RuMoCN (Amm2)

The starting structure is that of MoN (P-6m2), with 1/2 of the N replaced by C and 1/2 of the Mo replaced by Ru in one ordered arrangement.

Method
Our DFT code relaxed the cell in r2SCAN, with our DFT code's soft PAW datasets, plane waves to 500 eV, Gaussian smearing of 0.1 eV. A copy was also relaxed with the hybrid HSE06 (our DFT code), PBEsol (our DFT code) and the machine-learned potential PET-OMat-S.

Computing times, on virtual CPUs of a shared AMD EPYC server
Method | k-points | One run
r2SCAN (our DFT code) | 13×8×8 | 1.7 min on 1 CPU
r2SCAN (VASP) | 13×8×8 | not given
PBEsol (our DFT code) | 13×8×8 | 51 s on 1 CPU
r2SCAN+SOC (our DFT code) | 13×8×8 | 2.1 min on 2 CPUs
HSE06 (our DFT code) | 11×7×7 | 55 s on 6 CPUs
HISS (our DFT code) | 11×7×7 | 85 s on 6 CPUs
PET-OMat-S | n/a | under 1 s on 1 CPU
One run is the wall time to compute the 8-atom cell from scratch, at fixed geometry with those k-points, plus any analysis of its bands, orbitals and charges, which differs between methods.

The formation energy's elemental references include diamond-cubic C. HSE06 tends to make a metal's bands too wide and its moments too large, so a GGA is often nearer to measurement. The density of states is a broadened average over interpolated bands, and can be 20% or more from the value at the Fermi level itself. A review of the runs doubts the density of states from r2SCAN (our DFT code), PBEsol (our DFT code) and r2SCAN+SOC (our DFT code), as the average over energy may be far from the value at the Fermi level itself, and can even change the other way.

Structure
Orthorhombic, Amm2 (No. 38), with a = 2.912 Å, b = 5.584 Å, c = 9.894 Å
C 4e (1/2, 0.260, 0.415)
N 4d (0, 0.266, 0.163)
Mo 2a (0, 0, 0.004), 2b (1/2, 0, 0.745)
Ru 2b (1/2, 0, 0.265), 2a (0, 0, 0.498)

Stability
At 0 K, PBEsol finds it unstable, with imaginary vibration at the zone centre (down to 57i cm⁻¹). In r2SCAN it is unstable against its elements.

Properties
Method | Formation energy (eV/atom) | Volume per atom (Å³) | Density of states at E_F (states/eV per atom) | Highest phonon at Γ (cm⁻¹)
r2SCAN | 0.105 | 10.05 | 0.44 | n/a
HSE06 | 0.208 | 9.88 | 0.32 | n/a
PBEsol | 0.054 | 9.86 | 0.46 | 693
PET-OMat-S | 0.118 | 10.20 | n/a | 668

It has no band gap in r2SCAN, and the states at the Fermi level are mainly Ru d and Mo d. It has none in HSE06 or HISS either.